Relaxed structures: GeSiC2

In GeSiC2, every Ge atom was replaced by Ti or Sn. Each began in the structure of GeSiC2, and the atoms and the lattice relaxed within its symmetry.

GeSiC2 (R3m), relaxed in PBE+D3 (CP2K):
{"group": "R3m", "cell": {"a": 3.169, "c": 16.24}, "sites": [["C", "3a", 0, 0, 0.2652], ["C", "3a", 0, 0, 0.3634], ["Ge", "3a", 0, 0, 0.8853], ["Si", "3a", 0, 0, 0.7362]]}

TiSiC2 (R3m), unstable to distortion according to a learned potential, relaxed in PBE (VASP):
{"group": "R3m", "cell": {"a": 3.16, "c": 17.482}, "sites": [["C", "3a", 0, 0, 0.2708], ["C", "3a", 0, 0, 0.3578], ["Si", "3a", 0, 0, 0.7336], ["Ti", "3a", 0, 0, 0.8877]]}

SnSiC2 (R3m), relaxed in PBE (VASP):
{"group": "R3m", "cell": {"a": 3.332, "c": 17.321}, "sites": [["C", "3a", 0, 0, 0.2719], ["C", "3a", 0, 0, 0.3624], ["Si", "3a", 0, 0, 0.7319], ["Sn", "3a", 0, 0, 0.8837]]}

SnSiC2 (R3m), relaxed in PBE+D3 (CP2K):
{"group": "R3m", "cell": {"a": 3.339, "c": 17.268}, "sites": [["C", "3a", 0, 0, 0.2715], ["C", "3a", 0, 0, 0.3625], ["Si", "3a", 0, 0, 0.732], ["Sn", "3a", 0, 0, 0.884]]}

TiSiC2 (R3m), held on the lattice of GeSiC2, relaxed in PBE (VASP):
{"group": "R3m", "cell": {"a": 3.173, "c": 16.26}, "sites": [["C", "3a", 0, 0, 0.2672], ["C", "3a", 0, 0, 0.3599], ["Si", "3a", 0, 0, 0.7348], ["Ti", "3a", 0, 0, 0.888]]}
